Computed properties of AgPO3 (C2/m)

This crystal was built from AgAsO3 (C2/m) by replacing As by P.

How was it computed?
Structure relaxed by r2SCAN in our DFT code. Relaxed separately: the hybrid HSE06 (our DFT code) and PBEsol (our DFT code).

Computing times, on virtual CPUs of a shared AMD EPYC server
Method | k-points | One run
r2SCAN (our DFT code) | 7×7×5 | 55 s on 1 CPU
r2SCAN (VASP) | 7×7×5 | not given
PBEsol (our DFT code) | 7×7×5 | 33 s on 1 CPU
r2SCAN+D4 (our DFT code) | 7×7×5 | 27 s on 1 CPU
HSE06 (our DFT code) | 4×4×3 | 51 s on 1 CPU
HISS+SOC (our DFT code) | 4×4×3 | 3.2 min on 2 CPUs
One run is the wall time to compute the 10-atom cell from scratch, at fixed geometry with those k-points, plus any analysis of its bands, orbitals and charges, which differs between methods. Semilocal runs correct the energies, forces and stresses of HSE06 (our DFT code) and HISS+SOC (our DFT code) for a coarse k-mesh, and a single run's time leaves them out.

A machine-learned potential finds that this structure, once disturbed, distorts and gains at least 17 meV per atom. The formation energy's elemental references include orthorhombic P. The HSE06 k-mesh is coarse, which can put its gap about 0.1 eV off.

Where are the atoms?
The crystal is monoclinic (C2/m). Its primitive cell in extended XYZ format, in Å:
10
Lattice="2.3252 -3.9404 -0.0211 2.3252 3.9404 -0.0211 -2.2744 0 5.9901" pbc="T T T"
O -0.46 0 5.011
O 2.836 0 0.937
O 1.467 -1.518 5.01
O 0.909 1.518 0.938
O 0.909 -1.518 0.938
O 1.467 1.518 5.01
P 2.325 -1.333 -0.021
P 2.325 1.333 -0.021
Ag 0.016 0 2.401
Ag 2.36 0 3.547

What does the calculation predict?
Band gap (eV): r2SCAN gives 1.14, HSE06 gives 1.93, PBEsol gives 0.77
Formation energy (eV/atom): r2SCAN gives −1.462, HSE06 gives −1.392, PBEsol gives −1.403
Volume per atom (Å³): r2SCAN gives 10.94, HSE06 gives 11.14, PBEsol gives 10.86
Harmonic-mean electron mass (m_e): r2SCAN gives 0.444, HSE06 gives 0.463, PBEsol gives 0.418

In r2SCAN the gap is direct; the valence edge is mainly Ag d and O p. The hybrid HISS+SOC in our DFT code disagrees on the band gap, giving 2.67 eV. The machine-learned potential SevenNet-0 has no result, as it relaxes the crystal to another structure.

What is known of its stability?
At 0 K, PBEsol finds it unstable against strain.